Relaxed structures: Hf2Ti2NbN5

One point defect at a time was put into Hf2Ti2NbN5: N vacancy (site 1 of 5); Ti vacancy (site 2 of 2); Hf-on-Nb antisite. The perfect cell has 40 atoms. Its lattice was held, and the atoms relaxed.

A neutral N vacancy (site 1 of 5) in Hf2Ti2NbN5 (R3m), 40-atom cell, relaxed in r2SCAN:
{"group": "R3m", "cell": {"a": 6.234, "c": 37.899}, "sites": [["Hf", "3a", 0, 0, 0.0005], ["Hf", "3a", 0, 0, 0.7991], ["Hf", "9b", 0.0003, 0.5002, 0.7986], ["Hf", "9b", 0.0013, 0.5006, 0.9996], ["N", "3a", 0, 0, 0.0982], ["N", "3a", 0, 0, 0.2991], ["N", "3a", 0, 0, 0.4973], ["N", "3a", 0, 0, 0.9004], ["N", "9b", 0.0026, 0.5013, 0.9038], ["N", "9b", 0.0032, 0.5016, 0.5005], ["N", "9b", 0.1673, 0.3346, 0.0341], ["N", "9b", 0.1681, 0.3362, 0.4315], ["N", "9b", 0.169, 0.338, 0.6317], ["Nb", "3a", 0, 0, 0.202], ["Nb", "9b", 0.0254, 0.5127, 0.2019], ["Ti", "3a", 0, 0, 0.3992], ["Ti", "3a", 0, 0, 0.5991], ["Ti", "9b", 0.002, 0.501, 0.5995], ["Ti", "9b", 0.1736, 0.3472, 0.7335]]}

A neutral N vacancy (site 1 of 5) in Hf2Ti2NbN5 (R3m), 40-atom cell, relaxed in PBEsol:
{"group": "R3m", "cell": {"a": 6.191, "c": 37.665}, "sites": [["Hf", "3a", 0, 0, 0.0003], ["Hf", "3a", 0, 0, 0.799], ["Hf", "9b", 0.0025, 0.5013, 0.9994], ["Hf", "9b", 0.1667, 0.3333, 0.1321], ["N", "3a", 0, 0, 0.0981], ["N", "3a", 0, 0, 0.2988], ["N", "3a", 0, 0, 0.4984], ["N", "3a", 0, 0, 0.9006], ["N", "9b", 0.0022, 0.5011, 0.9034], ["N", "9b", 0.0031, 0.5016, 0.5009], ["N", "9b", 0.1673, 0.3345, 0.0343], ["N", "9b", 0.1681, 0.3363, 0.4311], ["N", "9b", 0.1682, 0.3365, 0.6314], ["Nb", "3a", 0, 0, 0.202], ["Nb", "9b", 0.0189, 0.5094, 0.202], ["Ti", "3a", 0, 0, 0.3991], ["Ti", "3a", 0, 0, 0.5992], ["Ti", "9b", 0.0016, 0.5008, 0.5995], ["Ti", "9b", 0.1743, 0.3487, 0.7337]]}

A neutral Ti vacancy (site 2 of 2) in Hf2Ti2NbN5 (R3m), 40-atom cell, relaxed in r2SCAN:
{"group": "R3m", "cell": {"a": 6.234, "c": 37.899}, "sites": [["Hf", "3a", 0, 0, 0.001], ["Hf", "3a", 0, 0, 0.8002], ["Hf", "9b", 0.0034, 0.5017, 0.7992], ["Hf", "9b", 0.1694, 0.3387, 0.3315], ["N", "3a", 0, 0, 0.0984], ["N", "3a", 0, 0, 0.2983], ["N", "3a", 0, 0, 0.4987], ["N", "3a", 0, 0, 0.7], ["N", "3a", 0, 0, 0.9014], ["N", "9b", 0.0001, 0.5, 0.0985], ["N", "9b", 0.0076, 0.5038, 0.9029], ["N", "9b", 0.0079, 0.504, 0.5007], ["N", "9b", 0.1695, 0.339, 0.0336], ["N", "9b", 0.1742, 0.3484, 0.6336], ["Nb", "3a", 0, 0, 0.1994], ["Nb", "9b", 0.0261, 0.5131, 0.2039], ["Ti", "3a", 0, 0, 0.3993], ["Ti", "9b", 0.1671, 0.3342, 0.7328], ["Ti", "9b", 0.1693, 0.3386, 0.9314]]}

A neutral Ti vacancy (site 2 of 2) in Hf2Ti2NbN5 (R3m), 40-atom cell, relaxed in PBEsol:
{"group": "R3m", "cell": {"a": 6.191, "c": 37.665}, "sites": [["Hf", "3a", 0, 0, 0.001], ["Hf", "3a", 0, 0, 0.8], ["Hf", "9b", 0.0024, 0.5012, 0.7993], ["Hf", "9b", 0.1692, 0.3383, 0.3314], ["N", "3a", 0, 0, 0.0981], ["N", "3a", 0, 0, 0.298], ["N", "3a", 0, 0, 0.4997], ["N", "3a", 0, 0, 0.7004], ["N", "3a", 0, 0, 0.9013], ["N", "9b", 0.0001, 0.5001, 0.0982], ["N", "9b", 0.0062, 0.5031, 0.9026], ["N", "9b", 0.0069, 0.5034, 0.5012], ["N", "9b", 0.1693, 0.3386, 0.0339], ["N", "9b", 0.1738, 0.3475, 0.6329], ["Nb", "3a", 0, 0, 0.1997], ["Nb", "9b", 0.0202, 0.5101, 0.2037], ["Ti", "3a", 0, 0, 0.3992], ["Ti", "9b", 0.167, 0.3339, 0.7328], ["Ti", "9b", 0.1685, 0.337, 0.9318]]}

A neutral Hf-on-Nb antisite in Hf2Ti2NbN5 (R3m), 40-atom cell, relaxed in r2SCAN:
{"group": "R3m", "cell": {"a": 6.234, "c": 37.899}, "sites": [["Hf", "3a", 0, 0, 0.0006], ["Hf", "3a", 0, 0, 0.2019], ["Hf", "3a", 0, 0, 0.7998], ["Hf", "9b", 0.1669, 0.3337, 0.3334], ["Hf", "9b", 0.1669, 0.3338, 0.1315], ["N", "3a", 0, 0, 0.0983], ["N", "3a", 0, 0, 0.2992], ["N", "3a", 0, 0, 0.4974], ["N", "3a", 0, 0, 0.7009], ["N", "3a", 0, 0, 0.9007], ["N", "9b", 0.0076, 0.5038, 0.9037], ["N", "9b", 0.1673, 0.3345, 0.034], ["N", "9b", 0.1673, 0.3345, 0.6323], ["N", "9b", 0.1674, 0.3347, 0.8337], ["N", "9b", 0.1674, 0.3348, 0.4315], ["Nb", "9b", 0.0233, 0.5116, 0.202], ["Ti", "3a", 0, 0, 0.3993], ["Ti", "3a", 0, 0, 0.5975], ["Ti", "9b", 0.004, 0.502, 0.6], ["Ti", "9b", 0.1675, 0.335, 0.7327]]}

A neutral Hf-on-Nb antisite in Hf2Ti2NbN5 (R3m), 40-atom cell, relaxed in PBEsol:
{"group": "R3m", "cell": {"a": 6.191, "c": 37.665}, "sites": [["Hf", "3a", 0, 0, 0.0004], ["Hf", "3a", 0, 0, 0.202], ["Hf", "3a", 0, 0, 0.7995], ["Hf", "9b", 0.1668, 0.3336, 0.3333], ["Hf", "9b", 0.1669, 0.3339, 0.1318], ["N", "3a", 0, 0, 0.098], ["N", "3a", 0, 0, 0.2987], ["N", "3a", 0, 0, 0.4986], ["N", "3a", 0, 0, 0.7012], ["N", "3a", 0, 0, 0.9009], ["N", "9b", 0.0001, 0.5, 0.5007], ["N", "9b", 0.0045, 0.5023, 0.9033], ["N", "9b", 0.1671, 0.3342, 0.6319], ["N", "9b", 0.1671, 0.3342, 0.4312], ["N", "9b", 0.1672, 0.3343, 0.0343], ["Nb", "9b", 0.0161, 0.508, 0.202], ["Ti", "3a", 0, 0, 0.3994], ["Ti", "3a", 0, 0, 0.5981], ["Ti", "9b", 0.0039, 0.5019, 0.5999], ["Ti", "9b", 0.1674, 0.3348, 0.7327]]}
